Relaxed structures: LiSbS2

The amount of Sn in strained LiSbS2 was varied, by putting it in place of one Sb atom in cells of 32 and 16 atoms. In each cell the atoms and the lattice normal to the strained plane relaxed.

LiSbS2 (C2/c), under +0.5% of biaxial strain in the (100) plane ({112} on the underlying tetragonal axes), relaxed in PBEsol (VASP):
{"group": "C2/c", "cell": {"a": 7.589, "b": 7.634, "c": 6.645, "beta": 124.48}, "sites": [["Li", "4e", 0, 0.3748, 0.25], ["S", "8f", 0.2466, 0.1173, 0.2498], ["Sb", "4e", 0, 0.1181, 0.75]]}

Sn substituting for Sb in LiSbS2 (C2/c), under +0.5% of biaxial strain in the (100) plane ({112} on the underlying tetragonal axes), 12.5% Sn, relaxed in PBEsol (VASP):
32
Lattice="0 -7.634 0 0.1695 3.817 -9.2978 8.8511 3.817 3.091" pbc="T T T"
S 2.955 -2.823 -7.789
S 2.943 0.998 -7.747
Sn 0.67 -2.874 -6.199
Li 3.993 -0.974 -6.198
Li 0.67 0.947 -6.199
Li 7.347 0.952 -6.207
Sb 4.021 2.815 -6.217
Sb 7.377 4.76 -6.17
S 5.07 0.993 -4.666
S 8.434 2.875 -4.687
S 8.408 6.664 -4.662
S 5.12 -2.824 -4.641
S 1.757 -0.942 -4.62
S 1.783 2.847 -4.645
Li 2.844 -2.865 -3.1
Sb 6.169 -1.002 -3.09
Sb 2.813 0.943 -3.137
Li 6.198 2.844 -3.109
S 0.601 -6.636 -1.552
S 7.247 -2.819 -1.56
S 3.948 -0.966 -1.568
S 3.907 -4.756 -1.535
S 0.569 -2.819 -1.548
S 7.236 0.994 -1.518
Sb 1.698 -4.847 -0.011
Sb 5.011 -2.868 -0.005
Li 1.669 -0.951 0.008
Li 8.352 -0.951 -0.018
Li 5.011 0.954 -0.005
Sb 8.323 2.787 0.002
S 6.114 2.878 1.526
S 6.073 -0.966 1.559

Sn substituting for Sb in LiSbS2 (C2/c), under +0.5% of biaxial strain in the (100) plane ({112} on the underlying tetragonal axes), 25% Sn, relaxed in PBEsol (VASP):
16
Lattice="-4.5077 -3.817 3.095 -4.5077 3.817 3.095 -4.3488 0 -6.1929" pbc="T T T"
S -4.954 -0.954 -4.641
Sb -7.177 -1.033 -3.092
Sn -3.845 0.939 -3.097
Li -7.179 2.854 -3.088
S -6.088 -2.8 -1.573
S -9.422 -0.969 -1.571
S -6.11 1.017 -1.525
Li -5.018 -0.963 -0.011
Li -8.353 0.95 -0.002
Li -1.671 0.949 0
Sb -5.02 2.784 -0.007
S -3.944 1.013 1.537
S -7.244 2.863 1.542
S -3.905 -2.804 1.557
S -7.284 -0.969 1.568
Sb -6.178 0.942 3.095
